Relaxed structures: GeSe2

One point defect at a time was put into a sheet of GeSe2: Se vacancy; Ge vacancy; Se-on-Ge antisite. The perfect cell has 36 atoms. Its lattice was held, and the atoms relaxed.

A sheet of GeSe2, relaxed in PBE (GPAW):
36
Lattice="0 12.5326 0 -10.8535 -6.2663 0 0 0 16.011" pbc="T T F"
Se -9.045 -5.222 6.493
Se -7.236 -2.089 6.493
Se -3.618 -2.089 6.493
Se -9.045 1.044 6.493
Se -5.427 1.044 6.493
Se -1.809 1.044 6.493
Se -7.236 4.178 6.493
Se -3.618 4.178 6.493
Se 0 4.178 6.493
Se -5.427 7.311 6.493
Se -1.809 7.311 6.493
Se 0 10.444 6.493
Ge -9.045 -3.133 8.006
Ge -5.427 -3.133 8.006
Ge -7.236 0 8.006
Ge -3.618 0 8.006
Ge 0 0 8.006
Ge -9.045 3.133 8.006
Ge -5.427 3.133 8.006
Ge -1.809 3.133 8.006
Ge -7.236 6.266 8.006
Ge -3.618 6.266 8.006
Ge 0 6.266 8.006
Ge -1.809 9.399 8.006
Se -7.236 -4.178 9.518
Se -9.045 -1.044 9.518
Se -5.427 -1.044 9.518
Se -1.809 -1.044 9.518
Se -7.236 2.089 9.518
Se -3.618 2.089 9.518
Se 0 2.089 9.518
Se -9.045 5.222 9.518
Se -5.427 5.222 9.518
Se -1.809 5.222 9.518
Se -3.618 8.355 9.518
Se 0 8.355 9.518

A neutral Se vacancy in a sheet of GeSe2, 36-atom cell, relaxed in PBE (GPAW):
35
Lattice="0 12.5326 0 -10.8535 -6.2663 0 0 0 16.011" pbc="T T F"
Se -5.427 1.044 6.438
Se -1.809 7.311 6.438
Se -10.797 -2.135 6.487
Se -7.293 -2.135 6.487
Se -3.634 -2.098 6.465
Se -1.74 1.018 6.487
Se -9.045 1.063 6.465
Se -3.602 4.168 6.465
Se -10.842 4.25 6.487
Se -7.248 4.25 6.487
Se -5.496 7.285 6.487
Ge -5.445 -3.144 7.961
Ge -3.67 -0.015 7.986
Ge -7.223 0.053 7.986
Ge -5.387 3.096 7.986
Ge -1.791 3.123 7.961
Ge -9.045 3.154 7.961
Ge -3.566 6.251 7.986
Ge -0.013 6.319 7.986
Ge -1.848 9.362 7.986
Ge -9.045 -2.875 8.179
Ge -0.224 -0.129 8.179
Ge -7.012 6.137 8.179
Se -10.807 -4.204 9.466
Se -7.282 -4.204 9.466
Se -5.463 -1.057 9.494
Se -7.228 2.127 9.494
Se -3.589 2.064 9.494
Se -1.773 5.209 9.494
Se -9.045 5.276 9.466
Se -3.647 8.33 9.494
Se -0.007 8.393 9.494
Se -1.917 -1.107 9.608
Se -9.045 -0.92 9.608
Se -5.319 5.16 9.608

A neutral Ge vacancy in a sheet of GeSe2, 36-atom cell, spin-polarized, relaxed in PBE (GPAW):
35
Lattice="0 12.5326 0 -10.8535 -6.2663 0 0 0 16.011" pbc="T T F"
Se -8.885 -5.13 6.427
Se -1.968 1.136 6.427
Se 0 10.26 6.427
Se -7.242 -2.107 6.489
Se -3.629 -2.095 6.472
Se -5.408 1.048 6.489
Se -9.057 1.059 6.489
Se -7.225 4.171 6.472
Se -3.612 4.16 6.489
Se 0 4.19 6.472
Se -5.446 7.314 6.489
Se -1.796 7.325 6.489
Ge -9.077 -3.189 8.006
Ge -5.427 -3.133 8.006
Ge -7.236 0 8.006
Ge -3.554 0 8.006
Ge -5.427 3.133 8.006
Ge -1.777 3.078 8.006
Ge -9.077 3.189 8.006
Ge -7.3 6.266 8.006
Ge -3.618 6.266 8.006
Ge 0 6.266 8.006
Ge -1.777 9.455 8.006
Se -7.225 -4.171 9.539
Se -9.057 -1.059 9.522
Se -5.408 -1.048 9.522
Se -7.242 2.107 9.522
Se -3.629 2.095 9.539
Se -5.446 5.218 9.522
Se -1.796 5.207 9.522
Se 0 8.342 9.539
Se -3.612 8.373 9.522
Se -1.968 -1.136 9.584
Se 0 2.273 9.584
Se -8.885 5.13 9.584

A neutral Se-on-Ge antisite in a sheet of GeSe2, 36-atom cell, relaxed in PBE (GPAW):
36
Lattice="0 12.5326 0 -10.8535 -6.2663 0 0 0 16.011" pbc="T T F"
Se -8.973 -5.18 6.472
Se -7.234 -2.092 6.49
Se -3.625 -2.093 6.494
Se -9.048 1.045 6.49
Se -5.425 1.047 6.49
Se -1.881 1.086 6.472
Se -7.229 4.174 6.494
Se -3.619 4.174 6.49
Se 0 4.185 6.494
Se -5.429 7.313 6.49
Se -1.806 7.311 6.49
Se 0 10.361 6.472
Ge -9.037 -3.121 8.006
Ge -5.427 -3.133 8.006
Ge -7.236 0 8.006
Ge -3.632 0 8.006
Se 0 0 8.006
Ge -9.037 3.121 8.006
Ge -5.427 3.133 8.006
Ge -1.816 3.146 8.006
Ge -7.221 6.266 8.006
Ge -3.618 6.266 8.006
Ge 0 6.266 8.006
Ge -1.816 9.387 8.006
Se -7.229 -4.174 9.517
Se -1.881 -1.086 9.539
Se -9.048 -1.045 9.521
Se -5.425 -1.047 9.521
Se -7.234 2.092 9.521
Se -3.625 2.093 9.517
Se 0 2.172 9.539
Se -8.973 5.18 9.539
Se -5.429 5.219 9.521
Se -1.806 5.222 9.521
Se 0 8.347 9.517
Se -3.619 8.358 9.521
